Relaxed structures: Ba6Os2N6O

One point defect at a time was put into Ba6Os2N6O: Os vacancy; O interstitial. The perfect cell has 30 atoms. Its lattice was held, and the atoms relaxed.

A neutral Os vacancy in Ba6Os2N6O (R-3), 30-atom cell, spin-polarized, relaxed in r2SCAN:
{"group": "R3", "cell": {"a": 8.086, "c": 34.615}, "sites": [["Ba", "9b", 0.0159, 0.432, 0.628], ["Ba", "9b", 0.0249, 0.3923, 0.1239], ["Ba", "9b", 0.0869, 0.7393, 0.2002], ["Ba", "9b", 0.0913, 0.7422, 0.7126], ["N", "9b", 0.0059, 0.2256, 0.3731], ["N", "9b", 0.0077, 0.224, 0.8785], ["N", "9b", 0.0384, 0.6877, 0.787], ["N", "9b", 0.1172, 0.6743, 0.2918], ["O", "3a", 0, 0, 0.0039], ["O", "3a", 0, 0, 0.5076], ["Os", "3a", 0, 0, 0.3708], ["Os", "3a", 0, 0, 0.6265], ["Os", "3a", 0, 0, 0.8809]]}

A neutral Os vacancy in Ba6Os2N6O (R-3), 30-atom cell, spin-polarized, relaxed in PBEsol:
{"group": "R3", "cell": {"a": 7.991, "c": 33.862}, "sites": [["Ba", "9b", 0.0133, 0.5886, 0.6205], ["Ba", "9b", 0.0141, 0.5936, 0.1333], ["Ba", "9b", 0.0557, 0.3574, 0.209], ["Ba", "9b", 0.0997, 0.3519, 0.7053], ["N", "9b", 0.0113, 0.7826, 0.3751], ["N", "9b", 0.0174, 0.6468, 0.5464], ["N", "9b", 0.112, 0.4398, 0.2931], ["N", "9b", 0.1149, 0.4388, 0.7888], ["O", "3a", 0, 0, 0.4922], ["O", "3a", 0, 0, 0.9958], ["Os", "3a", 0, 0, 0.1196], ["Os", "3a", 0, 0, 0.3738], ["Os", "3a", 0, 0, 0.6291]]}

A neutral O interstitial in Ba6Os2N6O (R-3), 30-atom cell, spin-polarized, relaxed in r2SCAN:
{"group": "R-3", "cell": {"a": 8.086, "c": 34.615}, "sites": [["Ba", "18f", 0.0038, 0.5722, 0.6257], ["Ba", "18f", 0.018, 0.4372, 0.8767], ["N", "18f", 0.002, 0.7782, 0.3751], ["N", "18f", 0.0078, 0.2276, 0.1257], ["O", "3a", 0, 0, 0], ["O", "6c", 0, 0, 0.2484], ["Os", "6c", 0, 0, 0.1258], ["Os", "6c", 0, 0, 0.3757]]}

A neutral O interstitial in Ba6Os2N6O (R-3), 30-atom cell, spin-polarized, relaxed in PBEsol:
{"group": "R-3", "cell": {"a": 7.991, "c": 33.862}, "sites": [["Ba", "18f", 0.004, 0.4324, 0.1258], ["Ba", "18f", 0.0177, 0.5801, 0.3772], ["N", "18f", 0.0023, 0.2263, 0.875], ["N", "18f", 0.012, 0.7801, 0.6257], ["O", "3b", 0, 0, 0.5], ["O", "6c", 0, 0, 0.2514], ["Os", "6c", 0, 0, 0.1238], ["Os", "6c", 0, 0, 0.3738]]}
